Relaxed structures: NbTiCSi

Hydrostatic pressure was applied to NbTiCSi. The atoms and the lattice relaxed at each pressure.

NbTiCSi (P4/mmm), at 1.5 GPa, relaxed in PBE (GPAW):
{"group": "P4/mmm", "cell": {"a": 3.337, "c": 4.878}, "sites": [["C", "1b", 0, 0, 0.5], ["Nb", "1d", 0.5, 0.5, 0.5], ["Si", "1c", 0.5, 0.5, 0], ["Ti", "1a", 0, 0, 0]]}

NbTiCSi (P4/mmm), at 3 GPa, relaxed in PBE (GPAW):
{"group": "P4/mmm", "cell": {"a": 3.329, "c": 4.864}, "sites": [["C", "1b", 0, 0, 0.5], ["Nb", "1d", 0.5, 0.5, 0.5], ["Si", "1c", 0.5, 0.5, 0], ["Ti", "1a", 0, 0, 0]]}

NbTiCSi (P4/mmm), at 4.5 GPa, relaxed in PBE (GPAW):
{"group": "P4/mmm", "cell": {"a": 3.321, "c": 4.85}, "sites": [["C", "1b", 0, 0, 0.5], ["Nb", "1d", 0.5, 0.5, 0.5], ["Si", "1c", 0.5, 0.5, 0], ["Ti", "1a", 0, 0, 0]]}
